Relaxed structures: Mg2B2O5

The amount of N in Mg2B2O5 was varied, by putting it in place of one O atom (site 1 of 5) in cells of 36 and 18 atoms. In each cell the atoms and the lattice relaxed.

N substituting for O (site 1 of 5) in Mg2B2O5 (P-1), 5% N, spin-polarized, relaxed in PBE (VASP):
36
Lattice="6.3484 0.0232 -0.0193 -2.9661 -6.24 0.0175 -3.1101 2.3032 -8.9784" pbc="T T T"
O -2.254 0.562 -8.947
O 0.937 0.597 -8.913
B -3.608 -2.308 -7.687
B -0.408 -2.243 -7.712
Mg -0.721 0.663 -7.713
Mg 2.525 0.676 -7.669
O 0.112 -3.473 -7.225
O -3.181 -3.567 -7.144
O -3.758 -1.258 -6.815
O -0.608 -1.203 -6.823
O -2.243 0.988 -6.13
B -2.432 -3.895 -5.967
B 0.762 -3.918 -6.031
N 1.038 1.029 -6.045
Mg 0.958 -0.972 -5.426
Mg -2.216 -0.915 -5.405
O 0.926 -3.062 -4.97
O -2.253 -3.002 -4.939
O -0.669 -0.869 -4.008
O 2.508 -0.855 -4.012
Mg -0.693 -2.987 -3.561
Mg 2.484 -2.978 -3.564
B -0.47 0.015 -2.984
B 2.701 0.023 -2.979
O -0.655 -4.912 -2.863
O 2.522 -4.898 -2.879
O 0.878 -2.701 -2.181
O -2.288 -2.71 -2.132
O 0.26 -0.396 -1.816
O 3.431 -0.386 -1.808
Mg -2.265 -4.604 -1.289
Mg 0.908 -4.583 -1.301
B 0.687 -1.656 -1.304
B 3.871 -1.638 -1.277
O 2.468 -4.476 -0.062
O -0.701 -4.555 -0.042

N substituting for O (site 1 of 5) in Mg2B2O5 (P-1), 10% N, spin-polarized, relaxed in PBE (VASP):
18
Lattice="3.183 0.0201 -0.0081 -0.1919 6.2661 -0.0004 -0.0666 -2.3184 8.9726" pbc="T T T"
O 0.649 4.521 0.057
B 2.504 1.671 1.255
Mg 2.211 4.616 1.287
O 2.989 0.429 1.77
O 2.336 2.718 2.134
N 0.762 4.978 2.927
B 0.487 0.048 2.98
Mg 0.692 2.984 3.555
O 0.66 0.927 4.024
O 2.236 3.083 4.971
Mg 2.218 0.959 5.415
B 2.447 3.974 5.988
O 2.261 -0.982 6.088
O 0.606 1.228 6.818
O 0.003 3.542 7.163
Mg 0.637 -0.677 7.659
B 0.419 2.281 7.687
O 2.203 -0.591 8.898
